Relaxed structures: ScHf3Al12

A uniaxial stress strained ScHf3Al12 along [001]. Positive strain is tensile. The atoms and the rest of the lattice relaxed, so that the only stress is the imposed one.

ScHf3Al12 (P4mm), -1% uniaxial strain along [001], relaxed in PBE:
{"group": "P4mm", "cell": {"a": 4.018, "c": 17.011}, "sites": [["Al", "1a", 0, 0, 0.3758], ["Al", "1a", 0, 0, 0.6242], ["Al", "1b", 0.5, 0.5, 0.1274], ["Al", "1b", 0.5, 0.5, 0.8747], ["Al", "2c", 0, 0.5, 0.0001], ["Al", "2c", 0, 0.5, 0.2497], ["Al", "2c", 0, 0.5, 0.4997], ["Al", "2c", 0, 0.5, 0.7499], ["Hf", "1a", 0, 0, 0.1176], ["Hf", "1a", 0, 0, 0.8815], ["Hf", "1b", 0.5, 0.5, 0.6194], ["Sc", "1b", 0.5, 0.5, 0.3807]]}

ScHf3Al12 (P4mm), -2% uniaxial strain along [001], relaxed in PBE:
{"group": "P4mm", "cell": {"a": 4.026, "c": 16.839}, "sites": [["Al", "1a", 0, 0, 0.3755], ["Al", "1a", 0, 0, 0.6244], ["Al", "1b", 0.5, 0.5, 0.1277], ["Al", "1b", 0.5, 0.5, 0.8744], ["Al", "2c", 0, 0.5, 0.0001], ["Al", "2c", 0, 0.5, 0.2498], ["Al", "2c", 0, 0.5, 0.4995], ["Al", "2c", 0, 0.5, 0.7498], ["Hf", "1a", 0, 0, 0.1176], ["Hf", "1a", 0, 0, 0.8817], ["Hf", "1b", 0.5, 0.5, 0.6193], ["Sc", "1b", 0.5, 0.5, 0.3808]]}

ScHf3Al12 (P4mm), -3% uniaxial strain along [001], relaxed in PBE:
{"group": "P4mm", "cell": {"a": 4.034, "c": 16.668}, "sites": [["Al", "1a", 0, 0, 0.3753], ["Al", "1a", 0, 0, 0.6246], ["Al", "1b", 0.5, 0.5, 0.1279], ["Al", "1b", 0.5, 0.5, 0.8742], ["Al", "2c", 0, 0.5, 0.0002], ["Al", "2c", 0, 0.5, 0.2499], ["Al", "2c", 0, 0.5, 0.4994], ["Al", "2c", 0, 0.5, 0.7498], ["Hf", "1a", 0, 0, 0.1175], ["Hf", "1a", 0, 0, 0.8819], ["Hf", "1b", 0.5, 0.5, 0.6191], ["Sc", "1b", 0.5, 0.5, 0.3808]]}

ScHf3Al12 (P4mm), -3% uniaxial strain along [001], other dimensions held, relaxed in PBE:
{"group": "P4mm", "cell": {"a": 4.01, "c": 16.668}, "sites": [["Al", "1a", 0, 0, 0.3753], ["Al", "1a", 0, 0, 0.6245], ["Al", "1b", 0.5, 0.5, 0.1279], ["Al", "1b", 0.5, 0.5, 0.8742], ["Al", "2c", 0, 0.5, 0.0002], ["Al", "2c", 0, 0.5, 0.25], ["Al", "2c", 0, 0.5, 0.4993], ["Al", "2c", 0, 0.5, 0.7498], ["Hf", "1a", 0, 0, 0.1177], ["Hf", "1a", 0, 0, 0.8817], ["Hf", "1b", 0.5, 0.5, 0.6192], ["Sc", "1b", 0.5, 0.5, 0.3808]]}
